Relaxed structures: Zn5S4Se

Films of Zn5S4Se with (100) faces were cut to different thicknesses. Each has the bulk's composition, and bare surfaces. Indices refer to the conventional cell of the ordered crystal (I-4m2). On the cubic axes of the simpler crystal in which S and Se aren't told apart, (100) is of the type {110}. The in-plane lattice was held at the bulk's, and all atoms relaxed.

Zn5S4Se (I-4m2), relaxed in r2SCAN (VASP):
{"group": "I-4m2", "cell": {"a": 3.851, "c": 27.187}, "sites": [["S", "4f", 0, 0.5, 0.0489], ["S", "4f", 0, 0.5, 0.6468], ["Se", "2c", 0, 0.5, 0.25], ["Zn", "2a", 0, 0, 0], ["Zn", "4e", 0, 0, 0.1958], ["Zn", "4e", 0, 0, 0.4021]]}

The (100) surface of Zn5S4Se (I-4m2), 3.8 Å film, relaxed in r2SCAN (VASP):
20
Lattice="3.8509 0 0 0 27.1799 0 0 0 14.9148" pbc="T T F"
Se 0 6.999 5.997
S 0 18.035 6.402
S 0 23.159 6.355
S 0 1.637 6.521
S 0 12.348 6.514
Zn 1.925 7.973 6.985
Zn 1.925 24.134 7.066
Zn 1.925 13.333 7.192
Zn 1.925 18.9 7.25
Zn 1.925 2.586 7.253
Zn 0 5.31 7.665
Zn 0 16.176 7.662
Zn 0 26.923 7.723
Zn 0 10.544 7.848
Zn 0 21.563 7.93
S 1.925 15.227 8.394
S 1.925 25.938 8.401
S 1.925 4.445 8.513
S 1.925 9.569 8.56
Se 1.925 20.589 8.918

The (100) surface of Zn5S4Se (I-4m2), 3.8 Å film, relaxed in PBEsol (VASP):
20
Lattice="3.8302 0 0 0 27.0457 0 0 0 14.9148" pbc="T T F"
Se 0 6.976 5.979
S 0 23.05 6.347
S 0 17.951 6.409
S 0 1.615 6.521
S 0 12.279 6.482
Zn 1.915 7.946 6.987
Zn 1.915 24.015 7.085
Zn 1.915 13.261 7.179
Zn 1.915 2.566 7.262
Zn 1.915 18.809 7.274
Zn 0 5.286 7.641
Zn 0 16.089 7.653
Zn 0 26.783 7.736
Zn 0 10.492 7.83
Zn 0 21.469 7.928
S 1.915 15.138 8.394
S 1.915 25.802 8.433
S 1.915 4.428 8.506
S 1.915 9.527 8.568
Se 1.915 20.499 8.935

The (100) surface of Zn5S4Se (I-4m2), 5.7 Å film, relaxed in r2SCAN (VASP):
30
Lattice="3.8509 0 0 0 27.1799 0 0 0 16.8296" pbc="T T F"
Se 0 6.794 6.261
S 0 1.424 6.394
S 0 12.257 6.396
S 0 17.608 6.393
S 0 23.254 6.399
Zn 1.925 18.702 6.839
Zn 1.925 2.506 6.867
Zn 1.925 8.01 6.863
Zn 1.925 13.335 6.873
Zn 1.925 24.335 6.872
Zn 0 0.228 8.415
S 1.925 4.207 8.415
Zn 0 5.577 8.415
S 1.925 9.694 8.415
Zn 0 11.062 8.415
S 1.925 15.045 8.415
Zn 0 16.418 8.415
Se 1.925 20.535 8.415
Zn 0 22.058 8.415
S 1.925 26.041 8.415
Zn 1.925 2.506 9.962
Zn 1.925 8.01 9.967
Zn 1.925 13.335 9.957
Zn 1.925 18.702 9.991
Zn 1.925 24.335 9.958
S 0 1.424 10.435
S 0 12.257 10.434
S 0 17.608 10.436
S 0 23.254 10.431
Se 0 6.794 10.568

The (100) surface of Zn5S4Se (I-4m2), 5.7 Å film, relaxed in PBEsol (VASP):
30
Lattice="3.8302 0 0 0 27.0457 0 0 0 16.8296" pbc="T T F"
Se 0 6.759 6.263
S 0 1.405 6.397
S 0 12.204 6.394
S 0 17.508 6.387
S 0 23.12 6.398
Zn 1.915 2.481 6.899
Zn 1.915 7.972 6.893
Zn 1.915 13.281 6.891
Zn 1.915 18.598 6.855
Zn 1.915 24.198 6.896
Zn 0 0.23 8.415
S 1.915 4.199 8.415
Zn 0 5.568 8.415
S 1.915 9.672 8.415
Zn 0 11.037 8.415
S 1.915 14.992 8.415
Zn 0 16.353 8.415
Se 1.915 20.432 8.415
Zn 0 21.951 8.415
S 1.915 25.914 8.415
Zn 1.915 2.481 9.93
Zn 1.915 7.972 9.936
Zn 1.915 13.281 9.938
Zn 1.915 24.198 9.933
Zn 1.915 18.598 9.975
S 0 1.405 10.433
S 0 12.204 10.436
S 0 17.508 10.443
S 0 23.12 10.432
Se 0 6.759 10.567

The (100) surface of Zn5S4Se (I-4m2), 7.7 Å film, relaxed in r2SCAN (VASP):
40
Lattice="3.8509 0 0 0 27.1799 0 0 0 18.7443" pbc="T T F"
Se 0 6.825 6.267
S 0 17.568 6.313
S 0 23.259 6.299
S 0 1.425 6.372
S 0 12.265 6.413
Zn 1.925 18.631 6.834
Zn 1.925 24.28 6.902
Zn 1.925 2.455 6.968
Zn 1.925 7.968 7.027
Zn 1.925 13.308 6.983
Zn 0 21.951 8.193
Zn 0 0.126 8.278
Zn 0 5.489 8.29
Zn 0 11.005 8.343
Zn 0 16.372 8.285
Se 1.925 20.468 8.365
S 1.925 25.965 8.436
S 1.925 4.149 8.492
S 1.925 9.665 8.539
S 1.925 15.036 8.472
S 0 23.255 10.205
S 0 1.446 10.273
S 0 12.375 10.308
S 0 17.738 10.252
Se 0 6.878 10.379
Zn 1.925 24.595 10.401
Zn 1.925 2.782 10.459
Zn 1.925 13.716 10.466
Zn 1.925 19.079 10.454
Zn 1.925 8.361 10.552
Zn 0 21.558 11.717
Zn 0 10.69 11.843
Zn 0 16.045 11.776
Zn 0 26.898 11.761
Zn 0 5.041 11.911
S 1.925 25.855 12.332
S 1.925 3.978 12.432
S 1.925 9.669 12.445
S 1.925 15.015 12.372
Se 1.925 20.415 12.477

The (100) surface of Zn5S4Se (I-4m2), 7.7 Å film, relaxed in PBEsol (VASP):
40
Lattice="3.8302 0 0 0 27.0457 0 0 0 18.7443" pbc="T T F"
Se 0 6.779 6.263
S 0 17.482 6.324
S 0 23.148 6.31
S 0 1.397 6.375
S 0 12.206 6.405
Zn 1.915 18.537 6.873
Zn 1.915 24.164 6.935
Zn 1.915 2.418 6.997
Zn 1.915 7.916 7.049
Zn 1.915 13.241 7.003
Zn 0 21.863 8.207
Zn 0 0.129 8.288
Zn 0 5.458 8.287
Zn 0 10.961 8.333
Zn 0 16.296 8.292
Se 1.915 20.378 8.391
S 1.915 4.125 8.495
S 1.915 9.626 8.535
S 1.915 14.967 8.479
S 1.915 25.843 8.46
S 0 17.647 10.249
S 0 23.149 10.21
S 0 1.444 10.266
S 0 12.32 10.284
Se 0 6.855 10.354
Zn 1.915 24.483 10.411
Zn 1.915 2.773 10.453
Zn 1.915 8.34 10.537
Zn 1.915 13.652 10.456
Zn 1.915 18.981 10.458
Zn 0 15.941 11.747
Zn 0 21.439 11.695
Zn 0 26.764 11.741
Zn 0 10.641 11.809
Zn 0 5.015 11.871
S 1.915 25.729 12.34
S 1.915 3.959 12.421
S 1.915 9.625 12.434
S 1.915 14.92 12.37
Se 1.915 20.302 12.481
